Relaxed structures: HfPtSi2

Films of HfPtSi2 with (010) faces were cut to different thicknesses. Each has the bulk's composition, and bare surfaces. Indices refer to the conventional cell of the ordered crystal (Pmn21). The in-plane lattice was held at the bulk's, and all atoms relaxed.

HfPtSi2 (Pmn21), relaxed in r2SCAN (VASP):
{"group": "Pmn2_1", "cell": {"a": 4.057, "b": 5.765, "c": 5.257}, "sites": [["Hf", "2a", 0, 0.414, 0.6343], ["Pt", "2a", 0, 0.8931, 0.8658], ["Si", "2a", 0, 0.2632, 0.1377], ["Si", "2a", 0, 0.8464, 0.3622]]}

The (010) surface of HfPtSi2 (Pmn21), 5.7 Å film, relaxed in r2SCAN (VASP):
8
Lattice="5.2568 0 0 0 4.0552 0 0 0 17.6652" pbc="T T F"
Si 4.171 2.028 6.198
Hf 1.381 2.028 7.266
Pt 3.381 0 7.507
Si 4.208 2.028 8.57
Si 1.58 0 9.095
Pt 0.753 2.028 10.159
Hf 4.01 0 10.399
Si 1.543 0 11.467

The (010) surface of HfPtSi2 (Pmn21), 11.4 Å film, relaxed in r2SCAN (VASP):
16
Lattice="5.2568 0 0 0 4.0552 0 0 0 23.3613" pbc="T T F"
Si 3.422 2.028 6.355
Hf 0.749 2.028 6.772
Pt 4.348 0 7.737
Si 2.016 0 8.016
Si 4.496 2.028 9.209
Pt 1.703 2.028 9.514
Si 0.826 0 10.573
Hf 3.466 0 10.907
Hf 0.838 2.028 12.455
Si 3.455 2.028 12.789
Pt 4.331 0 13.847
Si 1.868 0 14.152
Si 4.644 2.028 15.345
Pt 1.72 2.028 15.625
Hf 3.378 0 16.589
Si 0.794 0 17.007

The (010) surface of HfPtSi2 (Pmn21), 17.1 Å film, relaxed in r2SCAN (VASP):
24
Lattice="5.2568 0 0 0 4.0552 0 0 0 29.0575" pbc="T T F"
Si 3.533 2.028 6.456
Hf 0.844 2.028 6.839
Pt 4.508 0 7.937
Si 2.159 0 7.984
Si 4.451 2.028 9.408
Pt 1.787 2.028 9.53
Si 0.632 0 10.322
Hf 3.29 0 11.091
Hf 0.686 2.028 12.229
Si 3.316 2.028 12.961
Si 1.882 0 13.663
Pt 4.452 0 13.9
Pt 1.824 2.028 15.157
Si 4.51 2.028 15.394
Si 0.688 0 16.096
Hf 3.315 0 16.828
Hf 0.662 2.028 17.966
Si 3.261 2.028 18.736
Pt 4.416 0 19.527
Si 1.822 0 19.65
Pt 1.879 2.028 21.121
Si 4.787 2.028 21.073
Hf 3.472 0 22.219
Si 0.905 0 22.602
